Monoclinic RuPtNi2Al8 from first principles

This crystal was derived from RuPtCu2Al8 (C2; itself made from Al2Cu by substitution) by replacing Cu by Ni.

We optimised the atoms and lattice with plane-wave PBE in VASP, keeping the symmetry. For comparison we relaxed it with the machine-learned potential PET-OMat-S.

Computing times, on virtual CPUs of a shared server
Method | k-points | One run
PBE (VASP) | 6×6×4 | 3 min on 2 CPUs
r2SCAN (VASP) | 6×6×4 | 3.5 min on 6 CPUs
PET-OMat-S | n/a | under 1 s on 1 CPU
One run is the wall time to compute the 12-atom cell from scratch, at fixed geometry with those k-points, plus any analysis of its bands, orbitals and charges, which differs between methods.

The density of states is a broadened average over interpolated bands, and can be 20% or more from the value at the Fermi level itself. The properties listed below are for a state with no moment on Ni.

Monoclinic, C2 (No. 5), with a = 7.859 Å, b = 5.978 Å, c = 7.866 Å, β = 97.6°
Al 4c (0.037, 0.693, 0.211), 4c (0.040, 0.209, 0.712), 4c (0.292, 0.042, 0.460), 4c (0.214, 0.056, 0.036)
Ni 4c (0.252, 0.375, 0.252)
Ru 2a (0, 0.373, 0)
Pt 2b (0, 0.878, 1/2)

At 0 K, PET-OMat-S finds no imaginary vibration in a supercell of 48 atoms.

Property | Method and value
Formation energy (eV/atom) | PBE gives −0.512, PET-OMat-S gives −0.511
Volume per atom (Å³) | PBE gives 15.26, PET-OMat-S gives 15.61
Bulk modulus (GPa) | PET-OMat-S gives 89
Density of states within 0.4 eV of E_F (states/eV per atom) | PBE gives 0.45

It has no band gap in PBE.